Computed properties of Sr9P5N (Cm)

This crystal was modelled from Ca3N2 (C2/m) by replacing Ca by Sr, then replacing 83.3% of the N by P in an ordered pattern.

Method
Our DFT code relaxed the cell in HSE06, with our DFT code's soft PAW datasets, plane waves to 420 eV, Gaussian smearing of 0.02 eV, and energies, forces and stresses corrected to twice the k-points along each axis by r2SCAN's change. A copy was also relaxed with r2SCAN (our DFT code).

Computing times, on virtual CPUs of a shared AMD EPYC server
Method | k-points | One run
HSE06 (our DFT code) | 4×4×2 | 3.1 min on 2 CPUs
r2SCAN (our DFT code) | 6×6×3 | 3.9 min on 1 CPU
PBE0 (our DFT code) | 4×4×2 | 2.9 min on 2 CPUs
One run is the wall time to compute the 15-atom cell from scratch, at fixed geometry with those k-points, plus any analysis of its bands, orbitals and charges, which differs between methods. Semilocal runs correct the energies, forces and stresses of HSE06 (our DFT code) and PBE0 (our DFT code) for a coarse k-mesh, and a single run's time leaves them out.

A machine-learned potential finds that this structure, once disturbed, distorts and gains at least 8 meV per atom. The formation energy's elemental references include orthorhombic P. The HSE06 k-mesh is coarse, which can put its gap about 0.05 eV off.

Structure
Monoclinic, Cm (No. 8), with a = 18.125 Å, b = 4.574 Å, c = 11.216 Å, β = 98.7°
P 2a (0.8570, 0, 0.5120), 2a (0.1364, 0, 0.4764), 2a (0.8144, 0, 0.8682), 2a (0.5393, 0, 0.8153), 2a (0.4754, 0, 0.1730)
N 2a (0.2050, 0, 0.1436)
Sr 2a (0.9913, 0, 0.9864), 2a (0.9703, 0, 0.3358), 2a (0.0257, 0, 0.6520), 2a (0.7015, 0, 0.6347), 2a (0.2839, 0, 0.3591), 2a (0.6750, 0, 0.0051), 2a (0.3206, 0, 0.0416), 2a (0.6340, 0, 0.2838), 2a (0.3702, 0, 0.7130)

Properties
Property | Method and value
Band gap (eV) | HSE06 gives 1.83, r2SCAN gives 1.57
Formation energy (eV/atom) | HSE06 gives −1.005, r2SCAN gives −1.124
Volume per atom (Å³) | HSE06 gives 30.64, r2SCAN gives 30.68
Harmonic-mean electron mass (m_e) | r2SCAN gives 0.304

PBE0 typically makes a semiconductor's gap 0.5 eV too wide. The hybrid PBE0 in our DFT code disagrees on the band gap, giving 2.48 eV. LDA in the program VASP disagrees on the band gap, giving 1.02 eV.

Stability
At 0 K, HSE06 finds it unstable, with imaginary vibration at the zone centre (down to 66i cm⁻¹).